Relaxed structures: Al2SbAs

In Al2SbAs, every As atom was replaced by N, P or Bi. Each began in the structure of Al2SbAs, and the atoms and the lattice relaxed within its symmetry.

Al2SbP (P-4m2), relaxed in PBE (VASP):
{"group": "P-4m2", "cell": {"a": 4.14, "c": 5.879}, "sites": [["Al", "2g", 0, 0.5, 0.2785], ["P", "1c", 0.5, 0.5, 0.5], ["Sb", "1a", 0, 0, 0]]}

Al2BiSb (P-4m2), relaxed in PBE (VASP):
{"group": "P-4m2", "cell": {"a": 4.478, "c": 6.316}, "sites": [["Al", "2g", 0, 0.5, 0.2434], ["Bi", "1c", 0.5, 0.5, 0.5], ["Sb", "1a", 0, 0, 0]]}

Al2SbP (P-4m2), held on the lattice of Al2SbAs, relaxed in PBE (VASP):
{"group": "P-4m2", "cell": {"a": 4.232, "c": 5.979}, "sites": [["Al", "2g", 0, 0.5, 0.2774], ["P", "1c", 0.5, 0.5, 0.5], ["Sb", "1a", 0, 0, 0]]}
